Relaxed structures: LaNiRuSn2

In LaNiRuSn2, every Sn atom was replaced by Al, Si, Ge or In. Each began in the structure of LaNiRuSn2, and the atoms and the lattice relaxed within its symmetry.

LaNiRuSn2 (P4/nmm), relaxed in PBEsol (VASP):
{"group": "P4/nmm", "origin": 2, "cell": {"a": 4.514, "c": 10.041}, "sites": [["La", "2c", 0.25, 0.25, 0.7638], ["Ni", "2c", 0.25, 0.25, 0.3806], ["Ru", "2a", 0.25, 0.75, 0], ["Sn", "2b", 0.25, 0.75, 0.5], ["Sn", "2c", 0.25, 0.25, 0.132]]}

LaNiRuSi2 (P4/nmm), relaxed in PBEsol (VASP):
{"group": "P4/nmm", "origin": 2, "cell": {"a": 4.149, "c": 9.538}, "sites": [["La", "2c", 0.25, 0.25, 0.7461], ["Ni", "2c", 0.25, 0.25, 0.3813], ["Ru", "2a", 0.25, 0.75, 0], ["Si", "2b", 0.25, 0.75, 0.5], ["Si", "2c", 0.25, 0.25, 0.1238]]}

LaNiRuGe2 (P4/nmm), relaxed in PBEsol (VASP):
{"group": "P4/nmm", "origin": 2, "cell": {"a": 4.24, "c": 9.643}, "sites": [["Ge", "2b", 0.25, 0.75, 0.5], ["Ge", "2c", 0.25, 0.25, 0.1289], ["La", "2c", 0.25, 0.25, 0.7492], ["Ni", "2c", 0.25, 0.25, 0.3803], ["Ru", "2a", 0.25, 0.75, 0]]}

LaNiRuIn2 (P4/nmm), unstable to distortion according to a learned potential, relaxed in PBEsol (VASP):
{"group": "P4/nmm", "origin": 2, "cell": {"a": 4.679, "c": 9.502}, "sites": [["In", "2b", 0.25, 0.75, 0.5], ["In", "2c", 0.25, 0.25, 0.1427], ["La", "2c", 0.25, 0.25, 0.7894], ["Ni", "2c", 0.25, 0.25, 0.4048], ["Ru", "2a", 0.25, 0.75, 0]]}

LaNiRuGe2 (P4/nmm), held on the lattice of LaNiRuSn2, relaxed in r2SCAN (VASP):
{"group": "P4/nmm", "origin": 2, "cell": {"a": 4.553, "c": 10.147}, "sites": [["Ge", "2b", 0.25, 0.75, 0.5], ["Ge", "2c", 0.25, 0.25, 0.1124], ["La", "2c", 0.25, 0.25, 0.753], ["Ni", "2c", 0.25, 0.25, 0.3943], ["Ru", "2a", 0.25, 0.75, 0]]}

LaNiRuGe2 (P4/nmm), held on the lattice of LaNiRuSn2, relaxed in PBEsol (VASP):
{"group": "P4/nmm", "origin": 2, "cell": {"a": 4.514, "c": 10.041}, "sites": [["Ge", "2b", 0.25, 0.75, 0.5], ["Ge", "2c", 0.25, 0.25, 0.1164], ["La", "2c", 0.25, 0.25, 0.754], ["Ni", "2c", 0.25, 0.25, 0.3876], ["Ru", "2a", 0.25, 0.75, 0]]}
